Computed properties of MnFePtNi5 (Amm2)

This crystal was built from MnFeCoNi5 (Amm2; itself made from MnNi3 by substitution) by replacing Co by Pt.

r2SCAN: meta-GGA DFT (our DFT code), gave the structure
HSE06: hybrid DFT (our DFT code), relaxed for itself
PBEsol: plane-wave DFT (our DFT code), relaxed for itself

Computing times, on virtual CPUs of a shared AMD EPYC server
Method | k-points | One run
r2SCAN (our DFT code) | 10×7×7 | 2.9 min on 2 CPUs
PBEsol (our DFT code) | 10×7×7 | 2.6 min on 1 CPU
v2-sregTM (VASP) | 10×7×7 | not given
r2SCAN+rVV10 (our DFT code) | 10×7×7 | 1.7 min on 2 CPUs
HSEsol (our DFT code) | 8×6×6 | 2.2 min on 8 CPUs
HSE06 (our DFT code) | 8×6×6 | 2.3 min on 8 CPUs
PBEsol+DMFT (w2dynamics) | 12×8×8 | not given
One run is the wall time to compute the 8-atom cell from scratch, at fixed geometry with those k-points, plus any analysis of its bands, orbitals and charges, which differs between methods. DMFT's k-points and times are for primitive cells, which can have fewer atoms, and one run covers its bands and all the iterations of its loop.

r2SCAN tends to overstate a metal's moments. The formation energy's elemental references include antiferromagnetic fcc Mn. HSE06 tends to make a metal's bands too wide and its moments too large, so a GGA is often nearer to measurement. Bulk MnFePtNi5 was computed with parallel spins. At its relaxed geometry under PBEsol, the lower of two antiparallel starts ends about 35 meV per magnetic atom higher, and no other order was tried.

Property | Method and value
Formation energy (eV/atom) | r2SCAN gives −0.240, HSE06 gives −0.359, PBEsol gives −0.128
Spin moment per atom (μB) | r2SCAN gives 1.36, HSE06 gives 1.45, PBEsol gives 1.20
Volume per atom (Å³) | r2SCAN gives 11.74, HSE06 gives 12.09, PBEsol gives 11.41
Bulk modulus (GPa) | r2SCAN gives 202, PBEsol gives 220

It has no band gap in r2SCAN, and the states at the Fermi level are mainly Ni d. It has none in HSEsol or HSE06 either. Local-orbital PBEsol in the program CP2K has no result, as it didn't converge within the allowed steps. Dynamical mean-field theory (PBEsol+DMFT in w2dynamics; U = 6.6 eV and J = 0.82 eV on Fe d; U = 6 eV and J = 0.76 eV on Mn d; U = 8.5 eV and J = 0.93 eV on Ni d) describes the paramagnet at 600 K. Such results depend on U and J. The paramagnet is a bad metal, in which d electrons of Mn and Fe scatter too strongly to form quasiparticles, so it has no mass enhancement. It has unscreened d moments of up to 3.6 μB.

At 0 K, PBEsol finds no imaginary vibration at the zone centre.

{"space_group": "Amm2 (No. 38)", "abc_angstrom": [3.59, 7.227, 7.24], "angles": [90, 90, 90], "sites": [["Mn", "2a", 0, 0, 0.9909], ["Fe", "2a", 0, 0, 0.511], ["Pt", "2b", 0.5, 0, 0.2532], ["Ni", "4e", 0.5, 0.2522, 0.0007], ["Ni", "4d", 0, 0.2569, 0.2488], ["Ni", "2b", 0.5, 0, 0.746]]}